Relaxed structures: Y4FeGe8

One point defect at a time was put into Y4FeGe8: Ge vacancy (site 4 of 8); Ge interstitial. The perfect cell has 26 atoms. Its lattice was held, and the atoms relaxed.

Y4FeGe8 (Pmm2), spin-polarized, relaxed in r2SCAN:
{"group": "Pmm2", "cell": {"a": 3.951, "b": 4.111, "c": 16.45}, "sites": [["Fe", "1a", 0, 0, 0.7876], ["Ge", "1a", 0, 0, 0.3543], ["Ge", "1a", 0, 0, 0.6434], ["Ge", "1b", 0, 0.5, 0.1526], ["Ge", "1b", 0, 0.5, 0.8587], ["Ge", "1c", 0.5, 0, 0.5468], ["Ge", "1c", 0.5, 0, 0.8636], ["Ge", "1d", 0.5, 0.5, 0.0554], ["Ge", "1d", 0.5, 0.5, 0.3458], ["Y", "1a", 0, 0, 0.9967], ["Y", "1b", 0, 0.5, 0.4925], ["Y", "1c", 0.5, 0, 0.2075], ["Y", "1d", 0.5, 0.5, 0.7051]]}

Y4FeGe8 (Pmm2), spin-polarized, relaxed in PBEsol:
{"group": "Pmm2", "cell": {"a": 3.973, "b": 4.096, "c": 15.634}, "sites": [["Fe", "1a", 0, 0, 0.7927], ["Ge", "1a", 0, 0, 0.3517], ["Ge", "1a", 0, 0, 0.646], ["Ge", "1b", 0, 0.5, 0.1567], ["Ge", "1b", 0, 0.5, 0.8605], ["Ge", "1c", 0.5, 0, 0.5396], ["Ge", "1c", 0.5, 0, 0.8631], ["Ge", "1d", 0.5, 0.5, 0.0471], ["Ge", "1d", 0.5, 0.5, 0.3477], ["Y", "1a", 0, 0, 0.001], ["Y", "1b", 0, 0.5, 0.4958], ["Y", "1c", 0.5, 0, 0.2039], ["Y", "1d", 0.5, 0.5, 0.7042]]}

A neutral Ge vacancy (site 4 of 8) in Y4FeGe8 (Pmm2), 26-atom cell, spin-polarized, relaxed in r2SCAN:
25
Lattice="-3.9513 4.1107 0 -3.9513 -4.1107 0 3.9513 0 16.4499" pbc="T T T"
Ge -1.933 -2.055 0.882
Ge -2.019 2.055 0.882
Ge -3.951 -2.055 2.442
Ge -3.951 2.055 2.547
Y -5.927 0 3.408
Y -1.976 0 3.408
Ge -2.088 -2.055 5.677
Ge -1.863 2.055 5.677
Ge -3.951 -0.09 5.828
Ge 0 0.09 5.828
Y -3.951 2.055 8.046
Y -3.951 -2.055 8.136
Ge -1.976 0 8.998
Ge 1.976 0 8.998
Ge -3.951 0.002 10.578
Ge 0 -0.002 10.578
Y -1.966 -2.055 11.632
Y -1.985 2.055 11.632
Fe -3.951 -0.097 12.966
Fe 0 0.097 12.966
Ge 0 -2.055 14.091
Ge -1.976 0 14.215
Ge 1.976 0 14.215
Y 0 -4.049 16.42
Y 0 -0.062 16.42

A neutral Ge vacancy (site 4 of 8) in Y4FeGe8 (Pmm2), 26-atom cell, spin-polarized, relaxed in PBEsol:
25
Lattice="-3.9733 4.0958 0 -3.9733 -4.0958 0 3.9733 0 15.6338" pbc="T T T"
Ge -1.997 -2.048 0.722
Ge -1.976 2.048 0.722
Ge -3.973 -2.048 2.427
Ge -3.973 2.048 2.413
Y -5.96 0 3.179
Y -1.987 0 3.179
Ge -1.98 -2.048 5.434
Ge -1.993 2.048 5.434
Ge -3.973 0.007 5.498
Ge 0 -0.007 5.498
Y -3.973 -2.048 7.746
Y -3.973 2.048 7.764
Ge -1.987 0 8.456
Ge 1.987 0 8.456
Ge -3.973 0.015 10.114
Ge 0 -0.015 10.114
Y -2.017 -2.048 11.052
Y -1.956 2.048 11.052
Fe -3.973 -0.045 12.428
Fe 0 0.045 12.428
Ge 0 -2.048 13.355
Ge -1.987 0 13.498
Ge 1.987 0 13.498
Y 0 -4.08 15.632
Y 0 -0.016 15.632

A neutral Ge interstitial in Y4FeGe8 (Pmm2), 26-atom cell, spin-polarized, relaxed in r2SCAN:
27
Lattice="-3.9513 4.1107 0 -3.9513 -4.1107 0 3.9513 0 16.4499" pbc="T T T"
Ge -2.044 -2.055 0.759
Ge -1.907 2.055 0.759
Ge -3.951 2.055 2.196
Ge -3.951 -2.055 2.498
Y -5.927 0 3.365
Y -1.976 0 3.365
Ge -3.951 2.055 4.68
Ge -2.201 -2.055 5.86
Ge -3.951 -0.213 5.87
Ge 0 0.213 5.87
Ge -1.75 2.055 5.86
Y -3.951 2.055 8.039
Y 0 2.055 8.3
Ge -1.976 0 9.08
Ge 1.976 0 9.08
Ge -3.951 0.003 10.656
Ge 0 -0.003 10.656
Y -1.973 -2.055 11.611
Y -1.978 2.055 11.611
Fe -3.951 0.011 12.992
Fe 0 -0.011 12.992
Ge 0 -2.055 14.15
Ge 0 2.055 14.121
Ge -1.976 0 14.184
Ge 1.976 0 14.184
Y 0 0.021 16.368
Y 0 4.09 16.368

A neutral Ge interstitial in Y4FeGe8 (Pmm2), 26-atom cell, spin-polarized, relaxed in PBEsol:
27
Lattice="-3.9733 4.0958 0 -3.9733 -4.0958 0 3.9733 0 15.6338" pbc="T T T"
Ge -2.059 -2.048 0.513
Ge -1.915 2.048 0.513
Ge -3.973 2.048 2.025
Ge -3.973 -2.048 2.389
Y -5.96 0 3.168
Y -1.987 0 3.168
Ge -3.973 2.048 4.447
Ge -2.205 -2.048 5.585
Ge -3.973 -0.204 5.582
Ge 0 0.204 5.582
Ge -1.768 2.048 5.585
Y -3.973 2.048 7.717
Y 0 2.048 7.929
Ge -1.987 0 8.574
Ge 1.987 0 8.574
Ge -3.973 0.019 10.184
Ge 0 -0.019 10.184
Y -1.992 -2.048 11.044
Y -1.982 2.048 11.044
Fe -3.973 0.003 12.446
Fe 0 -0.003 12.446
Ge 0 -2.048 13.472
Ge -1.987 0 13.477
Ge 1.987 0 13.477
Ge 0 2.048 13.453
Y -3.973 -0.006 15.605
Y 0 0.006 15.605
